Orthorhombic BaPbHfNbO6 from first principles

BaPbHfNbO6 was built from Ba2HfTiO6 (Amm2; itself made from BaTiO3 by substitution) by replacing 50% of the Ba by Pb in an ordered pattern, then replacing Ti by Nb.

The geometry is from PBEsol (Quantum ESPRESSO, 45 Ry cutoff) under symmetry constraints. Values from the machine-learned potential MACE-MPA-0 follow a separate relaxation.

Computing times, on virtual CPUs of a shared server
Method | k-points | One run
PBEsol (Quantum ESPRESSO) | 7×5×5 | 1.7 min on 4 CPUs
r2SCAN (VASP) | 7×5×5 | not given
MACE-MPA-0 | n/a | under 1 s on 1 CPU
One run is the wall time to compute the 10-atom cell from scratch, at fixed geometry with those k-points, plus any analysis of its bands, orbitals and charges, which differs between methods.

The density of states is a broadened average over interpolated bands, and can be 20% or more from the value at the Fermi level itself.

data_BaPbHfNbO6
_symmetry_space_group_name_H-M 'Pmmm'
_symmetry_Int_Tables_number 47
_cell_length_a 4.095
_cell_length_b 5.754
_cell_length_c 5.84
_cell_angle_alpha 90
_cell_angle_beta 90
_cell_angle_gamma 90
loop_
_atom_site_label
_atom_site_fract_x
_atom_site_fract_y
_atom_site_fract_z
O1 0 0.2457 0.2471
O2 0.5 0 0
O3 0.5 0.5 0.5
Nb1 0 0 0
Pb1 0.5 0 0.5
Ba1 0.5 0.5 0
Hf1 0 0.5 0.5

Method | Formation energy (eV/atom) | Volume per atom (Å³) | Bulk modulus (GPa) | Density of states at E_F (states/eV per atom)
PBEsol | −2.746 | 13.76 | n/a | 0.33
MACE-MPA-0 | −2.787 | 14.46 | 159 | n/a

It has no band gap in PBEsol, and the states at the Fermi level are mainly Nb d.

At 0 K, MACE-MPA-0 finds it unstable, with imaginary vibration at the zone centre (down to 53i cm⁻¹).